Relaxed structures: Ta4Nb2C3

One point defect at a time was put into Ta4Nb2C3: Ta vacancy (site 1 of 2); Nb interstitial; Ta interstitial. The perfect cell has 27 atoms. Its lattice was held, and the atoms relaxed.

A neutral Ta vacancy (site 1 of 2) in Ta4Nb2C3 (P31m), 27-atom cell, relaxed in r2SCAN:
26
Lattice="2.7006 -4.6775 4.9541 2.7006 4.6775 4.9541 -5.4012 0 4.9541" pbc="T T T"
Ta 0.033 0 1.207
Ta 1.851 -3.129 3.704
Ta -0.923 -1.528 3.709
Ta 1.802 0 3.701
Ta -0.923 1.528 3.709
Ta 1.851 3.129 3.704
C 0.887 -1.567 4.949
C 0.887 1.567 4.949
C -1.73 0 4.984
Nb -0.004 -3.12 6.205
Nb 2.692 -1.554 6.244
Nb -2.717 -1.53 6.156
Ta 0.009 0 6.246
Nb -2.717 1.53 6.156
Nb 2.692 1.554 6.244
Nb -0.004 3.12 6.205
Ta -0.916 -1.601 8.658
Ta 1.803 0 8.69
Ta -0.916 1.601 8.658
C -1.835 -3.073 9.939
C 0.882 -1.571 9.879
C -1.78 0 9.898
C 3.635 0 9.883
C 0.882 1.571 9.879
C -1.835 3.073 9.939
Ta -0.01 0 11.141

A neutral Ta vacancy (site 1 of 2) in Ta4Nb2C3 (P31m), 27-atom cell, relaxed in PBEsol:
26
Lattice="2.6847 -4.65 4.9311 2.6847 4.65 4.9311 -5.3694 0 4.9311" pbc="T T T"
Ta 0.034 0 1.205
Ta 1.836 -3.108 3.692
Ta -0.915 -1.519 3.694
Ta 1.791 0 3.686
Ta -0.915 1.519 3.694
Ta 1.836 3.108 3.692
C 0.883 -1.559 4.927
C 0.883 1.559 4.927
C -1.731 0 4.954
Nb -2.702 -1.52 6.128
Nb -2.702 1.52 6.128
Nb -0.003 -3.1 6.169
Nb 2.678 -1.542 6.21
Ta 0.01 0 6.216
Nb 2.678 1.542 6.21
Nb -0.003 3.1 6.169
Ta -0.912 -1.589 8.621
Ta -0.912 1.589 8.621
Ta 1.792 0 8.651
C 0.879 -1.562 9.841
C 3.609 0 9.845
C 0.879 1.562 9.841
C -1.819 -3.061 9.886
C -1.769 0 9.853
C -1.819 3.061 9.886
Ta -0.008 0 11.089

A neutral Nb interstitial in Ta4Nb2C3 (P31m), 27-atom cell, relaxed in r2SCAN:
28
Lattice="2.7006 -4.6775 4.9541 2.7006 4.6775 4.9541 -5.4012 0 4.9541" pbc="T T T"
Ta 0.052 0 1.317
C -1.827 0 2.76
Ta 1.797 -3.111 3.834
Ta -0.801 -1.606 3.771
Ta 1.847 0 3.786
Ta -0.801 1.606 3.771
Ta 1.797 3.111 3.834
C 0.942 -1.524 5.06
Nb -2.48 0 5.148
C 0.942 1.524 5.06
Nb 0.083 -3.141 6.27
Nb 2.716 -1.562 6.288
Ta 0.052 0 6.305
Nb 2.716 1.562 6.288
Nb 0.083 3.141 6.27
Nb -2.673 -1.942 6.583
Nb -2.673 1.942 6.583
Ta 1.837 0 8.7
Ta -0.85 -1.613 8.777
Ta -0.85 1.613 8.777
C 0.973 -1.515 9.926
C -1.801 0 9.915
C 3.63 0 9.945
C 0.973 1.515 9.926
C -1.682 -3.178 9.994
C -1.682 3.178 9.994
Ta -0.051 0 11.091
Ta 1.342 0 13.229

A neutral Nb interstitial in Ta4Nb2C3 (P31m), 27-atom cell, relaxed in PBEsol:
28
Lattice="2.6847 -4.65 4.9311 2.6847 4.65 4.9311 -5.3694 0 4.9311" pbc="T T T"
Ta 0.044 0 1.312
C -1.825 0 2.744
Ta -0.792 -1.601 3.75
Ta -0.792 1.601 3.75
Ta 1.789 -3.089 3.82
Ta 1.833 0 3.773
Ta 1.789 3.089 3.82
C 0.936 -1.515 5.04
C 0.936 1.515 5.04
Nb -2.468 0 5.121
Nb 0.079 -3.121 6.235
Nb 2.703 -1.551 6.249
Nb 2.703 1.551 6.249
Nb 0.079 3.121 6.235
Ta 0.049 0 6.28
Nb -2.665 -1.93 6.551
Nb -2.665 1.93 6.551
Ta -0.841 -1.603 8.736
Ta 1.831 0 8.658
Ta -0.841 1.603 8.736
C -1.666 -3.161 9.95
C 0.969 -1.512 9.888
C -1.792 0 9.873
C 3.608 0 9.903
C 0.969 1.512 9.888
C -1.666 3.161 9.95
Ta -0.048 0 11.037
Ta 1.332 0 13.168

A neutral Ta interstitial in Ta4Nb2C3 (P31m), 27-atom cell, relaxed in r2SCAN:
28
Lattice="2.7006 -4.6775 4.9541 2.7006 4.6775 4.9541 -5.4012 0 4.9541" pbc="T T T"
Ta 0.07 0.011 1.197
Ta -0.813 1.561 3.646
Ta 1.643 -3.117 3.749
Ta -0.846 -1.571 3.679
Ta -3.427 -0.179 3.748
Ta 1.856 0.016 3.652
Ta 1.853 3.099 3.654
C 0.954 -1.457 4.908
C -1.638 0.053 4.9
C 0.962 1.552 4.907
Ta 0.28 -3.118 6.081
Nb 2.771 -1.573 6.144
Nb -2.743 -1.367 6.077
Nb -2.648 1.558 6.147
Ta 0.075 0.019 6.177
Nb 2.75 1.557 6.175
Nb 0.072 3.101 6.177
Nb -1.751 -3.107 7.38
Ta 1.859 0.011 8.633
Ta -0.819 1.562 8.64
Ta -0.724 -1.376 8.697
C -1.742 -3.129 9.769
C 1.05 -1.605 9.856
C 3.67 -0.096 9.866
C -1.813 0.049 9.856
C 0.97 1.546 9.944
C -1.828 3.078 9.857
Ta -0.045 -0.198 11.037

A neutral Ta interstitial in Ta4Nb2C3 (P31m), 27-atom cell, relaxed in PBEsol:
28
Lattice="2.6847 -4.65 4.9311 2.6847 4.65 4.9311 -5.3694 0 4.9311" pbc="T T T"
Ta 0.071 0.012 1.186
Ta 1.845 0.017 3.634
Ta -0.806 1.551 3.629
Ta 1.841 3.079 3.636
Ta 1.63 -3.099 3.73
Ta -0.842 -1.563 3.668
Ta -3.406 -0.178 3.728
C 0.95 -1.447 4.887
C -1.629 0.054 4.88
C 0.958 1.544 4.886
Nb -2.728 -1.357 6.046
Ta 0.281 -3.101 6.055
Nb 2.755 -1.565 6.107
Ta 0.076 0.02 6.149
Nb -2.634 1.548 6.109
Nb 2.733 1.548 6.143
Nb 0.073 3.081 6.145
Nb -1.743 -3.085 7.344
Ta 1.847 0.012 8.598
Ta -0.813 1.553 8.605
Ta -0.719 -1.367 8.658
C -1.732 -3.108 9.715
C 1.047 -1.598 9.814
C 3.648 -0.099 9.821
C -1.805 0.05 9.813
C -1.817 3.058 9.813
C 0.963 1.539 9.909
Ta -0.045 -0.198 10.987
